Relaxed structures: Sc2GaAlO6

In Sc2GaAlO6, every Sc atom was replaced by Y or In. Each began in the structure of Sc2GaAlO6, and the atoms and the lattice relaxed within its symmetry.

Sc2GaAlO6 (P-6m2), unstable to distortion according to a learned potential, relaxed in PBE (Quantum ESPRESSO):
{"group": "P-6m2", "cell": {"a": 3.285, "c": 11.757}, "sites": [["Al", "1a", 0, 0, 0], ["Ga", "1d", "1/3", "2/3", 0.5], ["O", "1e", "2/3", "1/3", 0], ["O", "1f", "2/3", "1/3", 0.5], ["O", "2g", 0, 0, 0.1594], ["O", "2h", "1/3", "2/3", 0.3303], ["Sc", "2i", "2/3", "1/3", 0.2445]]}

Y2GaAlO6 (P-6m2), unstable to distortion according to a learned potential, relaxed in PBE (Quantum ESPRESSO):
{"group": "P-6m2", "cell": {"a": 3.516, "c": 11.565}, "sites": [["Al", "1a", 0, 0, 0], ["Ga", "1d", "1/3", "2/3", 0.5], ["O", "1e", "2/3", "1/3", 0], ["O", "1f", "2/3", "1/3", 0.5], ["O", "2g", 0, 0, 0.1568], ["O", "2h", "1/3", "2/3", 0.334], ["Y", "2i", "2/3", "1/3", 0.2453]]}

Y2GaAlO6 (P-6m2), held on the lattice of Sc2GaAlO6, relaxed in PBEsol (VASP):
{"group": "P-6m2", "cell": {"a": 3.257, "c": 11.619}, "sites": [["Al", "1a", 0, 0, 0], ["Ga", "1d", "1/3", "2/3", 0.5], ["O", "1e", "2/3", "1/3", 0], ["O", "1f", "2/3", "1/3", 0.5], ["O", "2g", 0, 0, 0.1537], ["O", "2h", "1/3", "2/3", 0.338], ["Y", "2i", "2/3", "1/3", 0.2456]]}

Y2GaAlO6 (P-6m2), held on the lattice of Sc2GaAlO6, relaxed in PBE (Quantum ESPRESSO):
{"group": "P-6m2", "cell": {"a": 3.285, "c": 11.758}, "sites": [["Al", "1a", 0, 0, 0], ["Ga", "1d", "1/3", "2/3", 0.5], ["O", "1e", "2/3", "1/3", 0], ["O", "1f", "2/3", "1/3", 0.5], ["O", "2g", 0, 0, 0.1533], ["O", "2h", "1/3", "2/3", 0.3378], ["Y", "2i", "2/3", "1/3", 0.2453]]}
